Relaxed structures: TiSiO4

Films of TiSiO4 with (001) faces were cut to different thicknesses. Each has the bulk's composition, and bare surfaces. Indices refer to the conventional cell of the ordered crystal (P2/c). The in-plane lattice was held at the bulk's, and all atoms relaxed.

The (001) surface of TiSiO4 (P2/c), 4.5 Å film, relaxed in PBEsol (Quantum ESPRESSO):
12
Lattice="5.1593 0 0 0 5.1763 0 0 0 16.0443" pbc="T T F"
O 3.3 0.483 6.429
O 0.494 3.365 6.506
Ti 1.78 2.052 6.873
Si 4.42 4.593 7.023
O 0.571 0.611 7.272
O 3.26 3.22 7.288
O 1.803 1.956 8.756
O 4.492 4.565 8.773
Si 0.643 0.583 9.021
Ti 3.284 3.125 9.171
O 4.569 1.812 9.539
O 1.763 4.693 9.615

The (001) surface of TiSiO4 (P2/c), 6.7 Å film, relaxed in PBEsol (Quantum ESPRESSO):
18
Lattice="5.1593 0 0 0 5.1763 0 0 0 18.2727" pbc="T T F"
O 3.283 0.545 6.502
O 0.483 3.357 6.512
Ti 1.857 1.955 6.86
Si 4.465 4.562 7.035
O 3.207 3.28 7.211
O 0.55 0.617 7.34
O 1.819 1.884 8.765
O 4.499 4.572 8.791
Si 0.585 0.623 9.136
Ti 3.164 3.212 9.136
O 4.51 1.884 9.507
O 1.83 4.572 9.482
O 0.619 0.617 10.933
O 3.122 3.28 11.061
Si 1.864 4.562 11.237
Ti 4.472 1.955 11.413
O 3.046 0.545 11.771
O 0.686 3.357 11.761

The (001) surface of TiSiO4 (P2/c), 8.9 Å film, relaxed in PBEsol (Quantum ESPRESSO):
24
Lattice="5.1593 0 0 0 5.1763 0 0 0 20.5011" pbc="T T F"
O 3.293 0.553 6.513
O 0.456 3.328 6.502
Ti 1.885 1.905 6.86
Si 4.482 4.528 7.036
O 3.17 3.298 7.208
O 0.574 0.574 7.339
O 1.825 1.86 8.768
O 4.492 4.558 8.794
Si 0.583 0.607 9.14
Ti 3.14 3.216 9.129
O 4.502 1.872 9.437
O 1.812 4.557 9.552
O 0.624 0.619 10.949
O 3.093 3.305 11.064
Ti 4.455 1.96 11.372
Si 1.852 4.569 11.361
O 3.103 0.618 11.707
O 0.611 3.316 11.733
O 1.862 4.602 13.162
O 4.425 1.878 13.293
Si 3.112 0.648 13.465
Ti 0.551 3.271 13.641
O 1.979 1.848 13.999
O 4.301 4.623 13.988
